Magnetic moments of EuPdZn2In2 (Cmcm)

The starting structure is that of SrPdIn4 (Cmcm), with Sr replaced by Eu, and the In on one of its sites replaced by Zn.

Method
VASP relaxed the atoms and the lattice in PBE+U, with PBE PAW potentials (Zn, Pd, In_d, Eu), a 520 eV cutoff, Gaussian smearing of 0.1 eV, U = 6 eV on Eu f and 6×4×6 k-points along the computed cell's own vectors. The spins are collinear and spin–orbit coupling is left out, so no moment has an orbital part. An atom's moment is the part within a sphere round it, so the atoms' moments needn't add up to the cell's. In a test, a search of spin orders like the one below ended with antiparallel spins for three in four known antiferromagnets, and with parallel ones for seven in eight ferromagnets.

Computing times, on virtual CPUs of a shared Intel Xeon server
Method | k-points | Work | Runs | Total CPU time
PBE+U (VASP) | 6×4×6 | 1 cell of 12 atoms, relaxed | 8 | 55 h
A total includes any relaxation, mostly from another method's geometry, and further runs for band edges, spin states, other properties or references, whose cells and meshes can differ.

The PBE+U formation energy is against the pure elements, each relaxed by the same method, and has no fitted corrections. In a test on known compounds, such values lay typically 0.05 eV per atom from measured enthalpies, and over 0.18 in one case of ten. It doesn't show whether the crystal is stable against other compounds.

Results
Net spin moment of the 12-atom cell: PBE+U gives 14.55 μB
Formation energy: PBE+U gives −0.392 eV/atom
Volume: PBE+U gives 22.35 Å³ per atom

In PBE+U the state given has parallel spins, and no gap or one of under 0.1 eV. Its spins started with sizes of 7 μB on Eu. The crystal was first relaxed from a start with parallel spins, and two other patterns of signs were then tried at that geometry. The first state is the one given. The nearest other had antiparallel spins that cancel, and lay 5 meV per atom of Eu above it. So small a difference leaves the true order open. The relaxation kept the symmetry of the atoms and their starting spins. Any distortions of under 0.02 Å were then averaged out.

Structure
The crystal is orthorhombic (Cmcm). Its 12-atom cell in fractional coordinates:
a, b, c = 4.355, 7.117, 8.922 Å; α, β, γ = 90°, 75.87°, 90°
Zn 0.6907 0.938 0.6186
Zn 0.3093 0.062 0.3814
Zn 0.6907 0.5621 0.6186
Zn 0.3093 0.438 0.3814
Pd 0.234 0.75 0.532
Pd 0.766 0.25 0.468
In 0.5 0 0
In 0.5 0.5 0
In 0.9216 0.25 0.1569
In 0.0784 0.75 0.8431
Eu 0.8737 0.75 0.2525
Eu 0.1263 0.25 0.7475

Spin moments in μB, in the same order of atoms:
PBE+U: 0.01 0.01 0.01 0.01 0.00 0.00 0.01 0.01 0.01 0.01 6.74 6.74